Relaxed structures: Hf8Co4SnSb3

In Hf8Co4SnSb3, every Hf atom was replaced by Sc, Ti, Zr or Nb. Each began in the structure of Hf8Co4SnSb3, and the atoms and the lattice relaxed within its symmetry.

Hf8Co4SnSb3 (Cm), relaxed in PBEsol:
{"group": "Cm", "cell": {"a": 11.219, "b": 7.37, "c": 8.0, "beta": 114.4}, "sites": [["Co", "2a", 0.2128, 0, 0.7949], ["Co", "2a", 0.2134, 0.5, 0.7952], ["Co", "4b", 0.0357, 0.2494, 0.204], ["Hf", "2a", 0.4691, 0.5, 0.9484], ["Hf", "2a", 0.4693, 0, 0.951], ["Hf", "2a", 0.4929, 0, 0.3958], ["Hf", "2a", 0.493, 0.5, 0.3981], ["Hf", "4b", 0.2575, 0.2498, 0.6028], ["Hf", "4b", 0.2809, 0.2508, 0.0513], ["Sb", "2a", 0.2137, 0, 0.2915], ["Sb", "4b", 0.0361, 0.2508, 0.7078], ["Sn", "2a", 0.215, 0.5, 0.2932]]}

Sc8Co4SnSb3 (Cm), relaxed in r2SCAN:
{"group": "Cm", "cell": {"a": 11.413, "b": 8.537, "c": 6.927, "beta": 114.52}, "sites": [["Co", "2a", 0.1941, 0, 0.8179], ["Co", "2a", 0.1958, 0.5, 0.8098], ["Co", "4b", 0.0548, 0.2498, 0.1842], ["Sb", "2a", 0.2116, 0, 0.2545], ["Sb", "4b", 0.0366, 0.252, 0.7379], ["Sc", "2a", 0.0051, 0, 0.4124], ["Sc", "2a", 0.0057, 0.5, 0.4146], ["Sc", "2a", 0.4451, 0.5, 0.9216], ["Sc", "2a", 0.4517, 0, 0.9368], ["Sc", "4b", 0.244, 0.2428, 0.5844], ["Sc", "4b", 0.3019, 0.2537, 0.072], ["Sn", "2a", 0.2166, 0.5, 0.2752]]}

Ti8Co4SnSb3 (Cm), relaxed in r2SCAN:
{"group": "Cm", "cell": {"a": 10.841, "b": 7.273, "c": 7.639, "beta": 115.38}, "sites": [["Co", "2a", 0.218, 0, 0.79], ["Co", "2a", 0.2182, 0.5, 0.7908], ["Co", "4b", 0.0307, 0.25, 0.2088], ["Sb", "2a", 0.2156, 0, 0.2873], ["Sb", "4b", 0.034, 0.2503, 0.7118], ["Sn", "2a", 0.2175, 0.5, 0.2889], ["Ti", "2a", 0.4598, 0.5, 0.9485], ["Ti", "2a", 0.4609, 0, 0.9498], ["Ti", "2a", 0.4979, 0, 0.3962], ["Ti", "2a", 0.498, 0.5, 0.3992], ["Ti", "4b", 0.2527, 0.2494, 0.6015], ["Ti", "4b", 0.2896, 0.2498, 0.0525]]}

Zr8Co4SnSb3 (Cm), relaxed in r2SCAN:
{"group": "Cm", "cell": {"a": 11.353, "b": 7.533, "c": 8.1, "beta": 113.62}, "sites": [["Co", "2a", 0.2155, 0, 0.7936], ["Co", "2a", 0.216, 0.5, 0.794], ["Co", "4b", 0.0332, 0.2497, 0.2051], ["Sb", "2a", 0.2088, 0, 0.2889], ["Sb", "4b", 0.0411, 0.2506, 0.7105], ["Sn", "2a", 0.2103, 0.5, 0.2905], ["Zr", "2a", 0.4699, 0.5, 0.9486], ["Zr", "2a", 0.4705, 0, 0.9511], ["Zr", "2a", 0.4905, 0, 0.3981], ["Zr", "2a", 0.4907, 0.5, 0.4007], ["Zr", "4b", 0.2599, 0.2499, 0.6001], ["Zr", "4b", 0.2799, 0.2504, 0.0515]]}

Nb8Co4SnSb3 (Cm), held on the lattice of Hf8Co4SnSb3, spin-polarized, relaxed in PBEsol:
{"group": "Cm", "cell": {"a": 11.219, "b": 7.371, "c": 8.0, "beta": 114.41}, "sites": [["Co", "2a", 0.2115, 0, 0.7942], ["Co", "2a", 0.2143, 0.5, 0.7953], ["Co", "4b", 0.0338, 0.2486, 0.2053], ["Nb", "2a", 0.0008, 0, 0.4029], ["Nb", "2a", 0.001, 0.5, 0.4005], ["Nb", "2a", 0.4619, 0.5, 0.9503], ["Nb", "2a", 0.4625, 0, 0.9519], ["Nb", "4b", 0.2513, 0.2498, 0.5997], ["Nb", "4b", 0.2886, 0.2483, 0.0481], ["Sb", "2a", 0.2173, 0, 0.2875], ["Sb", "4b", 0.0323, 0.2511, 0.7115], ["Sn", "2a", 0.2188, 0.5, 0.2883]]}

Nb8Co4SnSb3 (Cm), held on the lattice of Hf8Co4SnSb3, spin-polarized, relaxed in r2SCAN (doubtful):
{"group": "Cm", "cell": {"a": 11.26, "b": 7.464, "c": 8.085, "beta": 114.7}, "sites": [["Co", "2a", 0.2101, 0.5, 0.777], ["Co", "2a", 0.2106, 0, 0.7781], ["Co", "4b", 0.0382, 0.2496, 0.2223], ["Nb", "2a", 0.4566, 0.5, 0.9523], ["Nb", "2a", 0.4579, 0, 0.9525], ["Nb", "2a", 0.4998, 0, 0.4006], ["Nb", "2a", 0.4999, 0.5, 0.4032], ["Nb", "4b", 0.2515, 0.2502, 0.5979], ["Nb", "4b", 0.2925, 0.2496, 0.0482], ["Sb", "2a", 0.2164, 0, 0.2818], ["Sb", "4b", 0.0332, 0.2499, 0.7173], ["Sn", "2a", 0.2181, 0.5, 0.2831]]}
